Relaxed structures: Li4NpO5

In Li4NpO5, every Li atom was replaced by Na, Cu or Ag. Each began in the structure of Li4NpO5, and the atoms and the lattice relaxed within its symmetry.

Li4NpO5 (I4/m), spin-polarized, relaxed in PBEsol+U (our DFT code):
{"group": "I4/m", "cell": {"a": 6.65, "c": 4.413}, "sites": [["Li", "8h", 0.0866, 0.6893, 0.5], ["Np", "2a", 0, 0, 0], ["O", "2b", 0, 0, 0.5], ["O", "8h", 0.0877, 0.7132, 0]]}

Li4NpO5 (I4/m), spin-polarized, relaxed in BEEF-vdW (VASP):
{"group": "I4/m", "cell": {"a": 6.713, "c": 4.462}, "sites": [["Li", "8h", 0.0825, 0.6882, 0.5], ["Np", "2a", 0, 0, 0], ["O", "2b", 0, 0, 0.5], ["O", "8h", 0.0852, 0.7124, 0]]}

Ag4NpO5 (I4/m), unstable to distortion according to a learned potential, relaxed in PBEsol+U (our DFT code):
{"group": "I4/m", "cell": {"a": 8.326, "c": 4.095}, "sites": [["Ag", "8h", 0.0929, 0.6425, 0.5], ["Np", "2a", 0, 0, 0], ["O", "2b", 0, 0, 0.5], ["O", "8h", 0.1273, 0.7984, 0]]}

Ag4NpO5 (I4/m), unstable to distortion according to a learned potential, relaxed in BEEF-vdW (VASP):
{"group": "I4/m", "cell": {"a": 8.615, "c": 4.178}, "sites": [["Ag", "8h", 0.0954, 0.6452, 0.5], ["Np", "2a", 0, 0, 0], ["O", "2b", 0, 0, 0.5], ["O", "8h", 0.1202, 0.8003, 0]]}

Ag4NpO5 (I4/m), unstable to distortion according to a learned potential, relaxed in r2SCAN (our DFT code):
{"group": "I4/m", "cell": {"a": 8.37, "c": 4.133}, "sites": [["Ag", "8h", 0.0917, 0.6455, 0.5], ["Np", "2a", 0, 0, 0], ["O", "2b", 0, 0, 0.5], ["O", "8h", 0.1237, 0.7979, 0]]}
